Relaxed structures: Ba2MgAg3Sn4

One point defect at a time was put into Ba2MgAg3Sn4: Ag vacancy (5-fold site); Mg-on-Ag antisite (5-fold site); N interstitial. The perfect cell has 30 atoms. Its lattice was held, and the atoms relaxed.

Ba2MgAg3Sn4 (P-4m2), relaxed in PBEsol:
{"group": "P-4m2", "cell": {"a": 4.715, "c": 11.86}, "sites": [["Ag", "1b", 0.5, 0.5, 0], ["Ag", "2g", 0, 0.5, 0.6333], ["Ba", "2g", 0, 0.5, 0.2507], ["Mg", "1a", 0, 0, 0], ["Sn", "1c", 0.5, 0.5, 0.5], ["Sn", "1d", 0, 0, 0.5], ["Sn", "2g", 0, 0.5, 0.864]]}

A neutral Ag vacancy (5-fold site) in Ba2MgAg3Sn4 (P-4m2), 30-atom cell, relaxed in r2SCAN:
29
Lattice="4.7717 -4.7717 0 -9.5434 -4.7717 0 0 0 -12.0202" pbc="T T T"
Sn -7.158 -4.772 -10.397
Sn -2.383 -4.764 -10.406
Sn 2.383 -4.78 -10.406
Ba -4.772 -7.158 -9.088
Ba -0.007 -7.16 -8.974
Ba 0.007 -2.384 -8.974
Ag -7.158 -4.772 -7.591
Ag -2.41 -4.787 -7.619
Ag 2.41 -4.757 -7.619
Sn -7.024 -7.164 -5.952
Sn -2.52 -7.151 -5.952
Sn 0 -4.772 -6.045
Sn -2.386 -2.386 -6.042
Sn -4.779 -9.405 -5.941
Sn -4.764 -4.91 -5.941
Ag -4.806 -2.414 -4.46
Ag 0.034 -2.358 -4.46
Ba -7.158 -4.772 -3.017
Ba -2.396 -4.775 -3.031
Ba 2.396 -4.768 -3.031
Sn 0.003 -7.145 -1.655
Sn -0.003 -2.399 -1.655
Sn -4.772 -7.158 -1.556
Ag -2.365 -7.156 -0.002
Mg 0 -4.772 -0.012
Mg -4.774 -4.723 -0.003
Ag -2.386 -2.386 -0.008
Ag 2.365 -2.387 -0.002
Mg 0.002 -0.049 -0.003

A neutral Ag vacancy (5-fold site) in Ba2MgAg3Sn4 (P-4m2), 30-atom cell, relaxed in PBEsol:
29
Lattice="4.7151 -4.7151 0 -9.4307 -4.7155 0 0 0 -11.8603" pbc="T T T"
Sn -7.073 -4.715 -10.245
Sn -2.362 -4.715 -10.249
Sn 2.362 -4.716 -10.249
Ba -4.715 -7.073 -8.934
Ba -4.719 -2.36 -8.865
Ba 0.004 -2.355 -8.865
Ag -7.073 -4.715 -7.482
Ag -2.387 -4.738 -7.501
Ag 2.387 -4.693 -7.501
Sn 0 -4.715 -5.963
Sn -2.358 -2.358 -5.957
Sn -6.956 -7.073 -5.851
Sn -2.475 -7.073 -5.851
Sn -4.716 -9.311 -5.845
Sn -4.715 -4.835 -5.845
Ag -4.74 -2.379 -4.384
Ag 0.025 -2.336 -4.384
Ba -7.073 -4.715 -2.988
Ba -2.347 -4.703 -2.99
Ba 2.347 -4.728 -2.99
Sn -4.715 -7.073 -1.713
Sn -4.723 -2.366 -1.619
Sn 0.007 -2.349 -1.619
Mg -4.71 -9.397 -0.022
Ag -7.037 -7.074 -0.02
Ag -2.394 -7.072 -0.02
Mg -4.721 -4.749 -0.022
Mg 0 -4.715 -0.005
Ag -2.358 -2.358 0

A neutral Mg-on-Ag antisite (5-fold site) in Ba2MgAg3Sn4 (P-4m2), 30-atom cell, relaxed in r2SCAN:
30
Lattice="4.7717 -4.7717 0 -9.5434 -4.7717 0 0 0 -12.0202" pbc="T T T"
Mg -4.762 -9.51 -12.019
Ag -7.14 -7.153 -12.014
Ag -2.404 -7.162 -12.014
Mg -4.781 -4.805 -12.019
Mg 0 -4.772 -12.008
Ag -2.386 -2.386 -12.003
Sn -7.158 -4.772 -10.401
Sn -2.39 -4.772 -10.406
Sn 2.39 -4.772 -10.406
Ba -4.775 -2.388 -9.057
Ba 0.003 -2.384 -9.057
Ba -4.772 -7.158 -8.977
Ag -7.158 -4.772 -7.636
Ag -2.369 -4.756 -7.623
Ag 2.369 -4.787 -7.623
Sn -2.271 -7.152 -6.052
Sn 2.271 -2.392 -6.052
Sn 0 -4.772 -6.001
Sn -4.762 -4.66 -6.041
Sn -2.386 -2.386 -6.009
Sn -0.01 -0.112 -6.041
Mg -4.772 -7.158 -4.487
Ag 0.027 -7.129 -4.341
Ag -0.027 -2.414 -4.341
Ba -7.158 -4.772 -3.005
Ba -2.363 -4.755 -2.974
Ba 2.363 -4.789 -2.974
Sn -4.772 -7.158 -1.633
Sn -4.765 -2.392 -1.575
Sn -0.007 -2.38 -1.575

A neutral Mg-on-Ag antisite (5-fold site) in Ba2MgAg3Sn4 (P-4m2), 30-atom cell, relaxed in PBEsol:
30
Lattice="4.7151 -4.7151 0 -9.4307 -4.7155 0 0 0 -11.8603" pbc="T T T"
Mg -4.72 -4.705 -11.853
Mg 0 -4.715 -11.853
Ag -2.358 -2.358 -11.853
Mg 0.005 -0.011 -11.853
Ag -2.344 -7.075 -11.847
Ag 2.344 -2.355 -11.847
Sn -2.357 -4.711 -10.251
Sn 2.357 -4.72 -10.251
Sn -7.073 -4.715 -10.247
Ba -4.715 -7.073 -8.89
Ba -0.003 -7.073 -8.917
Ba 0.003 -2.357 -8.917
Ag -7.073 -4.715 -7.525
Ag -2.346 -4.703 -7.517
Ag 2.346 -4.728 -7.517
Sn -2.284 -7.067 -5.975
Sn -4.708 -4.643 -5.966
Sn 2.283 -2.364 -5.975
Sn -0.007 -0.073 -5.966
Sn 0 -4.715 -5.931
Sn -2.358 -2.358 -5.936
Mg -4.715 -7.073 -4.358
Ag 0.014 -7.057 -4.32
Ag -0.014 -2.374 -4.32
Ba -7.073 -4.715 -2.96
Ba -2.338 -4.697 -2.949
Ba 2.338 -4.733 -2.949
Sn -4.715 -7.073 -1.554
Sn 0.008 -7.068 -1.595
Sn -0.008 -2.363 -1.595

A neutral N interstitial in Ba2MgAg3Sn4 (P-4m2), 30-atom cell, relaxed in r2SCAN:
31
Lattice="4.7717 -4.7717 0 -9.5434 -4.7717 0 0 0 -12.0202" pbc="T T T"
Ag -2.386 -7.235 -12.017
Mg 0.007 -4.885 -11.954
Ag 2.447 -2.484 -12.005
Ag -2.447 -2.441 -12.005
Mg -0.007 -0.041 -11.954
Mg -4.772 -4.849 -11.812
Sn -7.188 -4.848 -10.377
Sn -2.356 -4.85 -10.377
Sn 2.386 -4.849 -10.381
Ba -4.782 -7.242 -8.972
Ba -4.762 -2.456 -8.972
Ba 0 -2.463 -9.027
Ag -7.166 -4.852 -7.618
Ag -2.377 -4.845 -7.618
Ag 2.386 -4.849 -7.614
Sn -2.386 -7.235 -6.021
Sn -4.772 -4.849 -6.038
Sn 0.006 -4.798 -6.017
Sn -2.352 -2.464 -6.002
Sn 2.352 -2.461 -6.002
Sn -0.006 -0.128 -6.017
Ag -4.787 -7.275 -4.481
Ag -4.757 -2.422 -4.481
Ag 0 -2.463 -4.345
Ba -2.4 -4.862 -3.035
Ba -7.143 -4.835 -3.035
Ba 2.386 -4.849 -3.021
N -4.772 -4.849 -1.828
Sn -4.768 -7.035 -1.703
Sn -4.775 -2.663 -1.703
Sn 0 -2.463 -1.568

A neutral N interstitial in Ba2MgAg3Sn4 (P-4m2), 30-atom cell, relaxed in PBEsol:
31
Lattice="4.7151 -4.7151 0 -9.4307 -4.7155 0 0 0 -11.8603" pbc="T T T"
Ag -2.358 -7.149 -11.85
Mg 0.012 -4.843 -11.811
Ag 2.409 -2.455 -11.843
Ag -2.409 -2.412 -11.843
Mg -0.012 -0.024 -11.811
Mg -4.715 -4.791 -11.655
Sn -7.111 -4.795 -10.222
Sn -2.32 -4.787 -10.222
Sn 2.358 -4.791 -10.223
Ba -4.725 -7.153 -8.852
Ba -4.706 -2.43 -8.852
Ba 0 -2.434 -8.903
Ag -7.081 -4.797 -7.507
Ag -2.35 -4.786 -7.507
Ag 2.358 -4.791 -7.504
Sn -4.715 -4.791 -5.954
Sn -2.358 -7.149 -5.942
Sn 0.007 -4.747 -5.938
Sn -2.332 -2.433 -5.921
Sn 2.332 -2.434 -5.921
Sn -0.007 -0.12 -5.938
Ag -4.726 -7.188 -4.418
Ag -4.705 -2.395 -4.418
Ag 0 -2.434 -4.298
Ba -7.057 -4.779 -2.998
Ba -2.374 -4.804 -2.998
Ba 2.358 -4.791 -2.986
N -4.715 -4.791 -1.837
Sn -4.711 -6.977 -1.684
Sn -4.72 -2.606 -1.684
Sn 0 -2.434 -1.559
